Tetragonal Sn6Si3C from first principles

Sn6Si3C was derived from Ge6Si3C (I-4m2; itself made from Ge by substitution) by replacing Ge by Sn.

Method
We optimised the atoms and lattice with plane-wave r2SCAN in VASP, keeping the symmetry. For comparison we relaxed it with the machine-learned potential PET-OMat-S.

Computing times, on virtual CPUs of a shared Intel Xeon server
Method | k-points | One run
r2SCAN (VASP) | 7×7×7 | 3.5 min on 6 CPUs
TM (VASP) | 7×7×7 | 3.8 min on 4 CPUs
HSE06 (VASP) | 4×4×4 | 18 min on 16 CPUs
PET-OMat-S | n/a | under 1 s on 1 CPU
One run is the wall time to compute the 10-atom cell from scratch, at fixed geometry with those k-points, plus any analysis of its bands, orbitals and charges, which differs between methods.

In a related crystal, the density of states at E_F still moved on a denser k-mesh. The formation energy's elemental references include diamond-cubic C. The density of states is a broadened average over interpolated bands, and can be 20% or more from the value at the Fermi level itself.

Properties
Method | Formation energy (eV/atom) | Volume per atom (Å³) | Bulk modulus (GPa) | Density of states at E_F (states/eV per atom)
r2SCAN | 0.412 | 26.12 | n/a | 0.17
PET-OMat-S | 0.386 | 26.80 | 54 | n/a

It has no band gap in r2SCAN, and the states at the Fermi level are mainly Sn p. r2SCAN-L in the program VASP has no result, as it failed a test of convergence. The tight-binding model GFN1-xTB has no result, as it relaxes the crystal to another structure.

Stability
At 0 K, PET-OMat-S finds no imaginary vibration in a supercell of 40 atoms. In r2SCAN it is unstable against its elements.

Structure
The crystal is tetragonal (I-4m2). Its primitive cell in extended XYZ format, in Å:
10
Lattice="0 -4.1257 0 -4.1257 0 0 2.0629 -2.0629 -15.3441" pbc="T T T"
C 0 0 0
Si 0 -4.126 -6.394
Si 0 -2.063 -7.672
Si -2.063 -2.063 -8.95
Sn 0 -2.063 -1.105
Sn -2.063 -2.063 -3.024
Sn -2.063 -4.126 -4.842
Sn -2.063 -4.126 -10.502
Sn 0 -4.126 -12.32
Sn 0 -2.063 -14.239